Relaxed structures: Ca2SnO4

In Ca2SnO4, one Sn atom in 8 was replaced by Mn or Te. All runs used one cell of 56 atoms, in which the atoms and the lattice relaxed.

Mn substituting for Sn in Ca2SnO4 (Pbam), 1 in 8, spin-polarized, relaxed in HSE06:
{"group": "C2/m", "cell": {"a": 11.45, "b": 12.958, "c": 9.695, "beta": 90.33}, "sites": [["Ca", "8j", 0.0352, 0.3767, 0.6856], ["Ca", "8j", 0.0356, 0.1258, 0.6822], ["Ca", "8j", 0.2127, 0.3769, 0.1788], ["Ca", "8j", 0.2157, 0.1244, 0.1802], ["Mn", "2b", 0, 0.5, 0], ["O", "4i", 0.0638, 0.5, 0.1808], ["O", "4i", 0.0675, 0, 0.192], ["O", "4i", 0.1828, 0, 0.6939], ["O", "4i", 0.1838, 0.5, 0.6911], ["O", "8j", 0.0682, 0.2507, 0.1914], ["O", "8j", 0.1075, 0.3844, 0.9526], ["O", "8j", 0.1141, 0.1269, 0.953], ["O", "8j", 0.1359, 0.1252, 0.4531], ["O", "8j", 0.1364, 0.3754, 0.4503], ["O", "8j", 0.1827, 0.2508, 0.6933], ["Sn", "2a", 0, 0, 0], ["Sn", "4f", 0.25, 0.25, 0.5], ["Sn", "4g", 0, 0.2537, 0], ["Sn", "4i", 0.2498, 0, 0.5011]]}

Mn substituting for Sn in Ca2SnO4 (Pbam), 1 in 8, spin-polarized, relaxed in PBEsol:
{"group": "C2/m", "cell": {"a": 11.43, "b": 12.971, "c": 9.616, "beta": 90.32}, "sites": [["Ca", "8j", 0.0358, 0.3769, 0.6858], ["Ca", "8j", 0.0362, 0.1258, 0.6825], ["Ca", "8j", 0.2119, 0.3771, 0.1787], ["Ca", "8j", 0.2154, 0.1244, 0.1799], ["Mn", "2b", 0, 0.5, 0], ["O", "4i", 0.0639, 0.5, 0.1825], ["O", "4i", 0.0682, 0, 0.1947], ["O", "4i", 0.1823, 0, 0.6967], ["O", "4i", 0.1834, 0.5, 0.6937], ["O", "8j", 0.0689, 0.2507, 0.1941], ["O", "8j", 0.1082, 0.3852, 0.9517], ["O", "8j", 0.1153, 0.1269, 0.9521], ["O", "8j", 0.1346, 0.1252, 0.4523], ["O", "8j", 0.1351, 0.3755, 0.4495], ["O", "8j", 0.1822, 0.2508, 0.6961], ["Sn", "2a", 0, 0, 0], ["Sn", "4f", 0.25, 0.25, 0.5], ["Sn", "4g", 0, 0.2539, 0], ["Sn", "4i", 0.2497, 0, 0.5011]]}

Mn substituting for Sn in Ca2SnO4 (Pbam), 1 in 8, spin-polarized, relaxed in r2SCAN:
{"group": "C2/m", "cell": {"a": 11.466, "b": 12.983, "c": 9.667, "beta": 90.31}, "sites": [["Ca", "8j", 0.0354, 0.3768, 0.6855], ["Ca", "8j", 0.0357, 0.1258, 0.6823], ["Ca", "8j", 0.2126, 0.3769, 0.1789], ["Ca", "8j", 0.2156, 0.1245, 0.1801], ["Mn", "2b", 0, 0.5, 0], ["O", "4i", 0.064, 0.5, 0.1818], ["O", "4i", 0.0678, 0, 0.1929], ["O", "4i", 0.1826, 0, 0.6948], ["O", "4i", 0.1836, 0.5, 0.692], ["O", "8j", 0.0685, 0.2507, 0.1924], ["O", "8j", 0.1079, 0.3843, 0.9518], ["O", "8j", 0.1143, 0.1268, 0.9522], ["O", "8j", 0.1356, 0.1252, 0.4523], ["O", "8j", 0.1361, 0.3755, 0.4497], ["O", "8j", 0.1825, 0.2508, 0.6943], ["Sn", "2a", 0, 0, 0], ["Sn", "4f", 0.25, 0.25, 0.5], ["Sn", "4g", 0, 0.2537, 0], ["Sn", "4i", 0.2497, 0, 0.501]]}

Mn substituting for Sn in Ca2SnO4 (Pbam), 1 in 8, spin-polarized, relaxed in r2SCAN+rVV10:
{"group": "C2/m", "cell": {"a": 11.436, "b": 12.951, "c": 9.622, "beta": 90.29}, "sites": [["Ca", "8j", 0.0355, 0.3768, 0.6852], ["Ca", "8j", 0.0358, 0.1258, 0.6822], ["Ca", "8j", 0.2125, 0.3769, 0.1788], ["Ca", "8j", 0.2156, 0.1245, 0.1798], ["Mn", "2b", 0, 0.5, 0], ["O", "4i", 0.064, 0.5, 0.1823], ["O", "4i", 0.0679, 0, 0.1935], ["O", "4i", 0.1824, 0, 0.6953], ["O", "4i", 0.1836, 0.5, 0.6926], ["O", "8j", 0.0686, 0.2507, 0.1929], ["O", "8j", 0.1081, 0.3844, 0.9516], ["O", "8j", 0.1145, 0.1269, 0.9519], ["O", "8j", 0.1354, 0.1252, 0.4522], ["O", "8j", 0.1359, 0.3755, 0.4496], ["O", "8j", 0.1824, 0.2507, 0.6949], ["Sn", "2a", 0, 0, 0], ["Sn", "4f", 0.25, 0.25, 0.5], ["Sn", "4g", 0, 0.2538, 0], ["Sn", "4i", 0.2496, 0, 0.501]]}

Te substituting for Sn in Ca2SnO4 (Pbam), 1 in 8, relaxed in HSE06:
{"group": "C2/m", "cell": {"a": 11.487, "b": 13.107, "c": 9.762, "beta": 90.19}, "sites": [["Ca", "8j", 0.0347, 0.1259, 0.3203], ["Ca", "8j", 0.0351, 0.3755, 0.3192], ["Ca", "8j", 0.2142, 0.3747, 0.8166], ["Ca", "8j", 0.2155, 0.1259, 0.8175], ["O", "4i", 0.0676, 0.5, 0.808], ["O", "4i", 0.0711, 0, 0.8001], ["O", "4i", 0.1814, 0, 0.3075], ["O", "4i", 0.1819, 0.5, 0.3095], ["O", "8j", 0.0668, 0.2507, 0.8078], ["O", "8j", 0.1133, 0.3766, 0.0477], ["O", "8j", 0.1163, 0.1315, 0.0465], ["O", "8j", 0.1366, 0.1255, 0.546], ["O", "8j", 0.1372, 0.3752, 0.5483], ["O", "8j", 0.1824, 0.2505, 0.3088], ["Sn", "2b", 0, 0.5, 0], ["Sn", "4f", 0.25, 0.25, 0.5], ["Sn", "4g", 0, 0.2536, 0], ["Sn", "4i", 0.2494, 0, 0.4996], ["Te", "2a", 0, 0, 0]]}

Te substituting for Sn in Ca2SnO4 (Pbam), 1 in 8, relaxed in PBEsol:
{"group": "C2/m", "cell": {"a": 11.472, "b": 13.12, "c": 9.684, "beta": 90.17}, "sites": [["Ca", "8j", 0.0353, 0.1258, 0.3201], ["Ca", "8j", 0.0357, 0.3755, 0.3191], ["Ca", "8j", 0.2135, 0.3747, 0.8165], ["Ca", "8j", 0.2148, 0.1258, 0.8173], ["O", "4i", 0.068, 0.5, 0.8053], ["O", "4i", 0.0716, 0, 0.7974], ["O", "4i", 0.1808, 0, 0.3048], ["O", "4i", 0.1814, 0.5, 0.3067], ["O", "8j", 0.0672, 0.2506, 0.8052], ["O", "8j", 0.1146, 0.3765, 0.0485], ["O", "8j", 0.1176, 0.1312, 0.0473], ["O", "8j", 0.1353, 0.1256, 0.547], ["O", "8j", 0.136, 0.3753, 0.5492], ["O", "8j", 0.1819, 0.2505, 0.306], ["Sn", "2b", 0, 0.5, 0], ["Sn", "4f", 0.25, 0.25, 0.5], ["Sn", "4g", 0, 0.2535, 0], ["Sn", "4i", 0.2494, 0, 0.4997], ["Te", "2a", 0, 0, 0]]}

Te substituting for Sn in Ca2SnO4 (Pbam), 1 in 8, relaxed in r2SCAN:
{"group": "C2/m", "cell": {"a": 11.505, "b": 13.137, "c": 9.731, "beta": 90.17}, "sites": [["Ca", "8j", 0.0349, 0.126, 0.3201], ["Ca", "8j", 0.0354, 0.3756, 0.3192], ["Ca", "8j", 0.2138, 0.3747, 0.8163], ["Ca", "8j", 0.2153, 0.126, 0.8175], ["O", "4i", 0.0677, 0.5, 0.807], ["O", "4i", 0.0714, 0, 0.7989], ["O", "4i", 0.1811, 0, 0.3064], ["O", "4i", 0.1818, 0.5, 0.3084], ["O", "8j", 0.0669, 0.2508, 0.8067], ["O", "8j", 0.1136, 0.3767, 0.0484], ["O", "8j", 0.1169, 0.1321, 0.0473], ["O", "8j", 0.1363, 0.1256, 0.5468], ["O", "8j", 0.137, 0.3753, 0.5491], ["O", "8j", 0.1822, 0.2505, 0.3078], ["Sn", "2b", 0, 0.5, 0], ["Sn", "4f", 0.25, 0.25, 0.5], ["Sn", "4g", 0, 0.2538, 0], ["Sn", "4i", 0.2493, 0, 0.4997], ["Te", "2a", 0, 0, 0]]}

Te substituting for Sn in Ca2SnO4 (Pbam), 1 in 8, relaxed in r2SCAN+rVV10:
{"group": "C2/m", "cell": {"a": 11.477, "b": 13.106, "c": 9.683, "beta": 90.17}, "sites": [["Ca", "8j", 0.035, 0.126, 0.3202], ["Ca", "8j", 0.0355, 0.3756, 0.3194], ["Ca", "8j", 0.2137, 0.3747, 0.8165], ["Ca", "8j", 0.2152, 0.126, 0.8177], ["O", "4i", 0.0678, 0.5, 0.8063], ["O", "4i", 0.0716, 0, 0.7983], ["O", "4i", 0.1809, 0, 0.3058], ["O", "4i", 0.1817, 0.5, 0.3078], ["O", "8j", 0.067, 0.2507, 0.8061], ["O", "8j", 0.1138, 0.3767, 0.0486], ["O", "8j", 0.1171, 0.1321, 0.0475], ["O", "8j", 0.1361, 0.1256, 0.5471], ["O", "8j", 0.1368, 0.3753, 0.5493], ["O", "8j", 0.1821, 0.2505, 0.3072], ["Sn", "2b", 0, 0.5, 0], ["Sn", "4f", 0.25, 0.25, 0.5], ["Sn", "4g", 0, 0.2538, 0], ["Sn", "4i", 0.2493, 0, 0.4997], ["Te", "2a", 0, 0, 0]]}
